Relaxed structures: BaSr2S3

In BaSr2S3, every Sr atom was replaced by Mg, Ca or Pb. Each began in the structure of BaSr2S3, and the atoms and the lattice relaxed within its symmetry.

BaMg2S3 (P-3m1), relaxed in PBEsol (Quantum ESPRESSO):
{"group": "P-3m1", "cell": {"a": 3.925, "c": 9.735}, "sites": [["Ba", "1a", 0, 0, 0], ["Mg", "2d", "1/3", "2/3", 0.3518], ["S", "1b", 0, 0, 0.5], ["S", "2d", "1/3", "2/3", 0.7902]]}

BaMg2S3 (P-3m1), relaxed in LDA (GPAW):
{"group": "P-3m1", "cell": {"a": 3.885, "c": 9.657}, "sites": [["Ba", "1a", 0, 0, 0], ["Mg", "2d", "1/3", "2/3", 0.3522], ["S", "1b", 0, 0, 0.5], ["S", "2d", "1/3", "2/3", 0.7889]]}

BaCa2S3 (P-3m1), relaxed in r2SCAN (VASP):
{"group": "P-3m1", "cell": {"a": 4.192, "c": 10.356}, "sites": [["Ba", "1a", 0, 0, 0], ["Ca", "2d", "1/3", "2/3", 0.3453], ["S", "1b", 0, 0, 0.5], ["S", "2d", "1/3", "2/3", 0.8087]]}

BaCa2S3 (P-3m1), relaxed in LDA (GPAW):
{"group": "P-3m1", "cell": {"a": 4.101, "c": 10.123}, "sites": [["Ba", "1a", 0, 0, 0], ["Ca", "2d", "1/3", "2/3", 0.3462], ["S", "1b", 0, 0, 0.5], ["S", "2d", "1/3", "2/3", 0.8069]]}

BaCa2S3 (P-3m1), held on the lattice of BaSr2S3, relaxed in r2SCAN (VASP):
{"group": "P-3m1", "cell": {"a": 4.36, "c": 10.714}, "sites": [["Ba", "1a", 0, 0, 0], ["Ca", "2d", "1/3", "2/3", 0.3441], ["S", "1b", 0, 0, 0.5], ["S", "2d", "1/3", "2/3", 0.8109]]}

BaCa2S3 (P-3m1), held on the lattice of BaSr2S3, relaxed in LDA (GPAW):
{"group": "P-3m1", "cell": {"a": 4.268, "c": 10.48}, "sites": [["Ba", "1a", 0, 0, 0], ["Ca", "2d", "1/3", "2/3", 0.3448], ["S", "1b", 0, 0, 0.5], ["S", "2d", "1/3", "2/3", 0.8095]]}
